Relaxed structures: CaTiGe2O7

In CaTiGe2O7, one O atom in 21 (site 2 of 4) was replaced by N, F or P. All runs used one cell of 33 atoms, in which the atoms and the lattice relaxed.

CaTiGe2O7 (C2), relaxed in r2SCAN:
{"group": "C2", "cell": {"a": 6.869, "b": 8.44, "c": 4.776, "beta": 100.43}, "sites": [["Ca", "2a", 0, 0.0023, 0], ["Ge", "4c", 0.2222, 0.2755, 0.4259], ["O", "2b", 0, 0.1892, 0.5], ["O", "4c", 0.1097, 0.7871, 0.2598], ["O", "4c", 0.1705, 0.4516, 0.2317], ["O", "4c", 0.2182, 0.6276, 0.8014], ["Ti", "2a", 0, 0.5991, 0]]}

N substituting for O (site 2 of 4) in CaTiGe2O7 (C2), 1 in 21, spin-polarized, relaxed in r2SCAN:
33
Lattice="-6.0013 -0.017 -4.7203 -4.3091 -4.1846 4.6733 -4.347 4.3106 4.7519" pbc="T T T"
O -7.361 -1.809 -1.309
O -4.444 -0.371 -1.118
O -8.664 1.109 -0.915
Ca -6.765 0.07 -0.246
Ti -10.326 0.9 0.031
Ti -3.436 0.85 0.047
O -8.555 -3.054 0.884
O -5.153 1.141 0.911
O -2.63 -0.418 1.142
O -9.458 -0.342 1.145
N -6.347 -1.78 1.185
O -9.773 2.5 1.233
Ge -9.199 -1.855 1.983
Ge -2.32 -1.919 1.994
Ge -5.767 2.342 2.021
O -10.773 -2.548 2.435
O -3.887 -2.616 2.465
O -7.341 1.657 2.493
Ge -12.39 -1.805 2.688
Ge -8.931 2.433 2.74
Ge -5.485 -1.858 2.765
O -8.204 -1.759 3.391
O -4.836 2.47 3.466
O -12.258 -0.308 3.581
O -5.305 -0.357 3.673
O -6.047 -3.12 3.854
O -9.513 1.206 3.866
Ca -7.645 0.079 4.543
Ti -11.198 0.937 4.733
O -6.042 1.209 5.629
O -10.353 -0.368 5.792
O -7.229 -1.724 5.899
Ca -8.488 0.117 9.242

N substituting for O (site 2 of 4) in CaTiGe2O7 (C2), 1 in 21, spin-polarized, relaxed in PBEsol:
33
Lattice="-5.9751 -0.0158 -4.7149 -4.297 -4.1729 4.6776 -4.3489 4.3303 4.7717" pbc="T T T"
O -7.296 -1.805 -1.311
O -4.436 -0.348 -1.113
O -8.628 1.111 -0.883
Ca -6.731 0.07 -0.253
Ti -10.296 0.918 0.052
Ti -3.424 0.852 0.062
O -8.537 -3.041 0.877
O -5.153 1.156 0.901
N -6.354 -1.776 1.187
O -2.648 -0.408 1.157
O -9.447 -0.314 1.168
O -9.755 2.524 1.243
Ge -2.315 -1.922 1.999
Ge -9.165 -1.839 1.995
Ge -5.754 2.352 2.034
O -3.883 -2.616 2.494
O -10.739 -2.53 2.478
O -7.327 1.667 2.537
Ge -12.367 -1.776 2.714
Ge -5.496 -1.844 2.775
Ge -8.924 2.463 2.767
O -8.133 -1.741 3.389
O -4.796 2.484 3.472
O -12.236 -0.263 3.601
O -5.305 -0.329 3.686
O -6.021 -3.119 3.887
O -9.478 1.226 3.915
Ca -7.606 0.096 4.534
Ti -11.17 0.966 4.765
O -6.044 1.234 5.631
O -10.352 -0.335 5.82
O -7.224 -1.7 5.904
Ca -8.462 0.143 9.238

F substituting for O (site 2 of 4) in CaTiGe2O7 (C2), 1 in 21, spin-polarized, relaxed in r2SCAN:
33
Lattice="-5.9547 -0.0314 -4.7345 -4.3019 -4.2815 4.7086 -4.2923 4.3208 4.7528" pbc="T T T"
Ca -6.105 -0.057 -4.541
O -7.335 -1.914 -1.265
O -4.584 -0.402 -1.055
O -8.498 1.094 -0.984
Ca -6.84 -0.054 -0.06
Ti -10.171 0.948 0.042
Ti -3.528 0.906 -0.002
O -8.455 -3.203 0.846
O -5.194 1.117 0.984
O -9.082 -0.401 1.067
O -2.427 -0.409 1.111
O -9.626 2.449 1.292
F -6.248 -1.755 1.37
Ge -9.094 -1.927 1.895
Ge -2.264 -1.917 1.975
O -10.716 -2.643 2.073
Ge -5.712 2.384 2.086
O -3.859 -2.642 2.331
Ge -12.299 -1.987 2.581
O -7.254 1.704 2.676
Ge -5.332 -1.918 2.909
Ge -8.889 2.389 2.856
O -8.306 -1.857 3.433
O -12.014 -0.487 3.47
O -4.722 2.553 3.496
O -5.298 -0.386 3.657
O -6.082 -3.209 3.763
O -9.468 1.114 3.93
Ca -7.56 0.026 4.546
Ti -11.2 0.661 4.598
O -5.935 1.155 5.669
O -10.348 -0.46 5.837
O -7.278 -1.786 5.885

F substituting for O (site 2 of 4) in CaTiGe2O7 (C2), 1 in 21, spin-polarized, relaxed in PBEsol:
33
Lattice="-5.931 -0.033 -4.7364 -4.2946 -4.2724 4.7213 -4.2859 4.317 4.7695" pbc="T T T"
Ca -6.08 -0.058 -4.541
O -7.267 -1.902 -1.27
O -4.575 -0.378 -1.063
O -8.476 1.07 -0.971
Ca -6.811 -0.054 -0.063
Ti -3.52 0.9 0
Ti -10.137 0.947 0.062
O -8.444 -3.185 0.831
O -5.184 1.1 0.987
O -9.066 -0.376 1.083
O -2.419 -0.389 1.105
O -9.611 2.436 1.295
F -6.241 -1.737 1.382
Ge -9.075 -1.92 1.909
Ge -2.248 -1.906 1.978
O -10.698 -2.657 2.085
Ge -5.689 2.374 2.103
O -3.842 -2.641 2.354
Ge -12.287 -1.986 2.599
O -7.236 1.687 2.706
Ge -5.318 -1.901 2.932
Ge -8.881 2.385 2.881
O -8.27 -1.854 3.451
O -11.988 -0.48 3.488
O -4.685 2.542 3.521
O -5.284 -0.355 3.68
O -6.061 -3.204 3.789
O -9.434 1.103 3.975
Ca -7.532 0.026 4.551
Ti -11.172 0.658 4.625
O -5.928 1.152 5.677
O -7.294 -1.779 5.895
O -10.337 -0.453 5.872

P substituting for O (site 2 of 4) in CaTiGe2O7 (C2), 1 in 21, spin-polarized, relaxed in r2SCAN:
33
Lattice="-6.0283 -0.0037 -4.8614 -4.2754 -4.1743 4.7587 -4.348 4.3565 4.8575" pbc="T T T"
O -7.25 -1.763 -1.453
O -4.404 -0.424 -1.164
O -8.642 1.191 -0.999
Ca -6.586 0.306 -0.729
Ti -3.481 0.834 0.071
Ti -10.276 0.995 0.058
O -8.556 -3.057 0.809
O -5.211 1.063 0.974
O -2.714 -0.432 1.212
O -9.533 -0.214 1.213
O -9.709 2.557 1.25
P -6.608 -1.5 1.271
Ge -9.112 -1.776 1.922
Ge -2.28 -1.926 2.054
Ge -5.755 2.328 2.062
O -10.806 -2.437 2.188
Ge -12.43 -1.743 2.594
O -7.314 1.688 2.631
O -3.781 -2.623 2.724
Ge -8.922 2.426 2.795
Ge -5.332 -1.809 3.007
O -12.27 -0.26 3.526
O -4.812 2.532 3.498
O -8.481 -1.853 3.56
O -5.194 -0.315 3.919
O -9.495 1.15 3.886
O -6.036 -3.063 4.04
Ca -7.546 0.068 4.503
Ca -14.511 0.143 4.603
Ti -11.17 0.828 4.69
O -6.055 1.301 5.718
O -10.412 -0.404 5.853
O -7.317 -1.677 5.99

P substituting for O (site 2 of 4) in CaTiGe2O7 (C2), 1 in 21, spin-polarized, relaxed in PBEsol:
33
Lattice="-5.9635 0.0227 -4.8943 -4.2041 -4.14 4.7822 -4.317 4.3684 4.8862" pbc="T T T"
O -7.082 -1.7 -1.478
O -4.332 -0.421 -1.153
O -8.531 1.216 -1.015
Ca -6.46 0.39 -0.784
Ti -3.444 0.837 0.065
Ti -10.158 1.059 0.057
O -8.41 -3.041 0.809
O -5.18 0.995 1.025
P -6.565 -1.429 1.234
O -2.619 -0.395 1.202
O -9.436 -0.142 1.205
O -9.608 2.618 1.234
Ge -8.919 -1.692 1.93
O -10.656 -2.374 2.128
Ge -2.204 -1.891 2.068
Ge -5.694 2.31 2.092
Ge -12.281 -1.685 2.577
O -7.263 1.683 2.669
O -3.716 -2.558 2.768
Ge -8.879 2.447 2.819
Ge -5.278 -1.727 2.991
O -12.129 -0.191 3.525
O -4.743 2.57 3.526
O -8.453 -1.837 3.64
O -5.173 -0.242 3.933
O -9.402 1.151 3.923
O -5.972 -2.998 4.026
Ca -7.476 0.099 4.548
Ti -11.064 0.821 4.726
O -6 1.322 5.753
O -10.294 -0.387 5.882
O -7.267 -1.64 6.017
Ca -8.426 0.223 9.53
